Cubic HfIrGa from first principles

This crystal was modelled from HfIrSn (F-43m) by replacing Sn by Ga.

r2SCAN: meta-GGA DFT (VASP), gave the structure
HSE06: hybrid DFT (VASP), at the r2SCAN geometry
PBEsol: plane-wave DFT (VASP), relaxed for itself
LAK: meta-GGA DFT (VASP), relaxed for itself

Computing times, on virtual CPUs of a shared Intel Xeon server
Method | k-points | One run
r2SCAN (VASP) | 11×11×11 | 81 s on 1 CPU
PBEsol (VASP) | 11×11×11 | 40 s on 1 CPU
LAK (VASP) | 11×11×11 | 84 s on 1 CPU
HSE06 (VASP) | 10×10×10 | 7.4 min on 16 CPUs
One run is the wall time to compute the 3-atom cell from scratch, at fixed geometry with those k-points, plus any analysis of its bands, orbitals and charges, which differs between methods. HSE06 (VASP) takes its exact exchange from every second k-point along each axis.

The Fermi velocity is from interpolated bands, which at times puts it 10 to 20% too low. HSE06 tends to make a metal's bands too wide and its moments too large, so a GGA is often nearer to measurement. The density of states is a broadened average over interpolated bands, and can be 20% or more from the value at the Fermi level itself.

Property | r2SCAN | HSE06 | PBEsol | LAK
Formation energy (eV/atom) | −0.721 | n/a | −0.600 | n/a
Volume per atom (Å³) | 19.25 | n/a | 18.98 | 19.82
Bulk modulus (GPa) | n/a | n/a | 158 | n/a
Density of states at E_F (states/eV per atom) | 1.52 | 1.25 | 1.61 | 1.46
Highest phonon at Γ (cm⁻¹) | n/a | n/a | 166 | n/a
Mean Fermi velocity (10⁵ m/s) | 2.4 | 3.2 | 2.3 | 2.5

It has no band gap in r2SCAN. It has none in HSE06 either.

At 0 K, PBEsol finds a vibration that is very soft or unstable, though PBEsol in the program GPAW finds no imaginary vibration at the zone centre.

{"space_group": "F-43m (No. 216)", "abc_angstrom": [6.136, 6.136, 6.136], "angles": [90, 90, 90], "sites": [["Ga", "4b", 0, 0, 0.5], ["Hf", "4a", 0, 0, 0], ["Ir", "4c", 0.25, 0.25, 0.25]]}